Relaxed structures: AgSn5

One point defect at a time was put into AgSn5: Ag vacancy; Sn vacancy (10-fold site); Sn vacancy (13-fold site). The perfect cell has 24 atoms. Its lattice was held, and the atoms relaxed.

AgSn5 (Fmmm), relaxed in PBEsol:
{"group": "Fmmm", "cell": {"a": 9.604, "b": 9.604, "c": 13.366}, "sites": [["Ag", "8f", 0.25, 0.25, 0.25], ["Sn", "8e", 0.25, 0.25, 0], ["Sn", "16m", 0, 0.1572, 0.1417], ["Sn", "16n", 0.158, 0, 0.3599]]}

A neutral Ag vacancy in AgSn5 (Fmmm), 24-atom cell, relaxed in PBEsol (doubtful: the result may have an error that comes from the set-up or the analysis):
{"group": "C222", "cell": {"a": 9.604, "b": 13.366, "c": 9.604}, "sites": [["Ag", "2a", 0, 0, 0], ["Ag", "2c", 0, 0.5, 0.5], ["Ag", "2d", 0, 0, 0.5], ["Sn", "4g", 0, 0.2421, 0], ["Sn", "4h", 0, 0.2585, 0.5], ["Sn", "8l", 0.0889, 0.3988, 0.7644], ["Sn", "8l", 0.0908, 0.1106, 0.7465], ["Sn", "8l", 0.2349, 0.3984, 0.0872], ["Sn", "8l", 0.2476, 0.1078, 0.4066]]}

A neutral Ag vacancy in AgSn5 (Fmmm), 24-atom cell, relaxed in r2SCAN (doubtful: it relaxed to a cell whose proportions differ from the given one's by over 8%):
{"group": "C222", "cell": {"a": 9.47, "b": 14.243, "c": 9.47}, "sites": [["Ag", "2a", 0, 0, 0], ["Ag", "2c", 0, 0.5, 0.5], ["Ag", "2d", 0, 0, 0.5], ["Sn", "4g", 0, 0.2631, 0], ["Sn", "4h", 0, 0.2606, 0.5], ["Sn", "8l", 0.0698, 0.1204, 0.7497], ["Sn", "8l", 0.1048, 0.4101, 0.767], ["Sn", "8l", 0.2344, 0.4052, 0.097], ["Sn", "8l", 0.2465, 0.1092, 0.4225]]}

A neutral Sn vacancy (10-fold site) in AgSn5 (Fmmm), 24-atom cell, relaxed in PBEsol:
{"group": "C2/m", "cell": {"a": 9.604, "b": 13.366, "c": 9.604, "beta": 90.0}, "sites": [["Ag", "4g", 0, 0.2588, 0], ["Ag", "4h", 0, 0.2328, 0.5], ["Sn", "2b", 0, 0.5, 0], ["Sn", "2c", 0, 0, 0.5], ["Sn", "2d", 0, 0.5, 0.5], ["Sn", "8j", 0.086, 0.1311, 0.7663], ["Sn", "8j", 0.0937, 0.3534, 0.2541], ["Sn", "8j", 0.2346, 0.1309, 0.0792], ["Sn", "8j", 0.2398, 0.3516, 0.6047]]}

A neutral Sn vacancy (10-fold site) in AgSn5 (Fmmm), 24-atom cell, relaxed in r2SCAN (doubtful: it relaxed to a cell whose proportions differ from the given one's by over 8%):
{"group": "C2/m", "cell": {"a": 9.47, "b": 14.243, "c": 9.47, "beta": 90.0}, "sites": [["Ag", "4g", 0, 0.2602, 0], ["Ag", "4h", 0, 0.2198, 0.5], ["Sn", "2b", 0, 0.5, 0], ["Sn", "2c", 0, 0, 0.5], ["Sn", "2d", 0, 0.5, 0.5], ["Sn", "8j", 0.0857, 0.1086, 0.786], ["Sn", "8j", 0.0967, 0.3503, 0.2627], ["Sn", "8j", 0.2333, 0.3525, 0.5966], ["Sn", "8j", 0.2384, 0.1385, 0.0811]]}

A neutral Sn vacancy (13-fold site) in AgSn5 (Fmmm), 24-atom cell, relaxed in PBEsol:
23
Lattice="-3.3954 3.3954 6.6831 3.3954 -3.3954 6.6831 6.7909 6.7909 0" pbc="T T T"
Sn 3.328 3.383 0.084
Sn 2.277 1.066 1.932
Sn 4.467 5.753 1.858
Ag 3.418 3.418 3.215
Ag 6.738 6.709 3.404
Sn 1.123 2.364 4.662
Sn 2.339 -1.056 4.788
Sn 4.506 1.111 4.77
Sn 5.656 4.413 4.85
Sn 2.266 5.662 4.768
Sn 4.423 7.818 4.84
Sn 3.395 -3.325 6.687
Sn 0.07 0 6.687
Sn 3.383 3.328 6.767
Sn 5.753 4.467 8.541
Sn 2.377 5.773 8.469
Sn 1.066 2.277 8.615
Sn 4.495 7.89 8.553
Sn 2.438 -0.957 8.798
Ag 3.418 3.418 9.898
Ag 6.709 6.738 10.088
Sn 2.364 1.123 11.345
Sn 4.413 5.656 11.533

A neutral Sn vacancy (13-fold site) in AgSn5 (Fmmm), 24-atom cell, relaxed in r2SCAN (doubtful: it relaxed to a cell whose proportions differ from the given one's by over 8%):
23
Lattice="-3.3483 3.3483 7.1217 3.3483 -3.3483 7.1217 6.6965 6.6965 0" pbc="T T T"
Sn 4.411 5.664 1.679
Sn 2.277 1.105 2.104
Ag 3.392 3.55 3.474
Ag 6.533 6.48 3.599
Sn 1.09 2.293 4.754
Sn 2.278 -1.07 5.054
Sn 4.511 1.163 5.249
Sn 2.261 5.609 5.177
Sn 4.387 7.735 5.245
Sn 5.599 4.374 5.373
Sn 0.116 0.17 7.098
Sn 3.19 3.379 7.143
Sn -3.178 3.464 7.098
Sn 0.031 6.539 7.143
Sn 5.664 4.411 8.8
Sn 4.394 7.742 9.127
Sn 1.105 2.277 9.226
Sn 2.277 5.626 9.311
Sn 2.225 -1.123 9.453
Ag 3.55 3.392 10.595
Ag 6.48 6.533 10.721
Sn 2.293 1.09 11.876
Sn 4.374 5.599 12.495
